Na4Tl2Cr2O7 (P2/c)

The starting structure is that of Na6Ti2O7 (P2/c), with Ti replaced by Cr, and the Na on one of its sites replaced by Tl.

Method
VASP relaxed the atoms and the lattice in PBE+U, with PBE PAW potentials (O, Na_pv, Cr_pv, Tl_d), a 520 eV cutoff, Gaussian smearing of 0.05 eV, U = 3.7 eV on Cr d and 3×4×2 k-points along the computed cell's own vectors. r2SCAN was run once at that geometry, with no U, from the same starting spins. Its potential for Cr has the 3p shell in the core. The spins are collinear and spin–orbit coupling is left out, so no moment has an orbital part. An atom's moment is the part within a sphere round it, so the atoms' moments needn't add up to the cell's. In a test, such moments on V to Ni lay typically 0.2 to 0.4 μB from measured ordered moments. In a test, a search of spin orders like the one below ended with antiparallel spins for three in four known antiferromagnets, and with parallel ones for seven in eight ferromagnets.

Computing times, on virtual CPUs of a shared Intel Xeon server
Method | k-points | Work | Runs | Total CPU time
PBE+U (VASP) | 3×4×2 | 1 cell of 30 atoms, relaxed | 9 | 5.4 h
r2SCAN (VASP) | 3×4×2 | 1 cell of 30 atoms, fixed geometry | 1 | 84 min
A total includes any relaxation, mostly from another method's geometry, and further runs for band edges, spin states, other properties or references, whose cells and meshes can differ.

The atoms moved far, or the cell changed much in shape, as it relaxed. So its bonds may not be those of the starting structure. The PBE+U formation energy is against the pure elements, each relaxed by the same method but with no U on Cr. It includes the fitted corrections of Wang et al. (2021) that the Materials Project uses: −0.687 eV for each O and −1.999 eV for each Cr. In a test on known compounds, such values lay typically 0.05 eV per atom from measured enthalpies, and over 0.18 in one case of ten. It doesn't show whether the crystal is stable against other compounds.

Results
Property | Method and value
Net spin moment of the 30-atom cell | PBE+U gives 8.00 μB, r2SCAN gives 8.00 μB
Formation energy | PBE+U gives −1.710 eV/atom
Volume | PBE+U gives 16.87 Å³ per atom

In PBE+U the state given has parallel spins, and a gap at the computed k-points. Its spins started with sizes of 4 μB on Cr. The crystal was first relaxed from a start with parallel spins, and two other patterns of signs were then tried at that geometry. The first state is the one given. The nearest other had antiparallel spins that cancel, and lay within 1 meV per atom of Cr of it, above or below. So small a difference leaves the true order open. The relaxation kept the symmetry of the atoms and their starting spins. Any distortions of under 0.02 Å were then averaged out.

Structure
The crystal is monoclinic, P2/c (No. 13), with a = 8.406 Å, b = 5.891 Å, c = 11.175 Å, β = 113.9°. These and the sites are of the conventional cell, and the computed one has 30 atoms.

Element | Site | Position | Spin moment in PBE+U (μB) | Spin moment in r2SCAN (μB)
O | 4g | 0.2145, 0.0853, 0.0201 | −0.01 | 0.02
O | 4g | 0.3850, 0.7441, 0.3550 | −0.02 | 0.00
O | 4g | 0.1697, 0.4423, 0.4283 | −0.03 | 0.00
O | 2e | 0, 0.1447, 3/4 | −0.02 | 0.00
Na | 4g | 0.3226, 0.7490, 0.1296 | 0.00 | 0.00
Na | 4g | 0.0260, 0.1629, 0.1156 | 0.00 | 0.00
Cr | 4g | 0.1919, 0.7266, 0.3887 | 1.99 | 1.86
Tl | 4g | 0.5788, 0.2390, 0.1213 | 0.01 | 0.01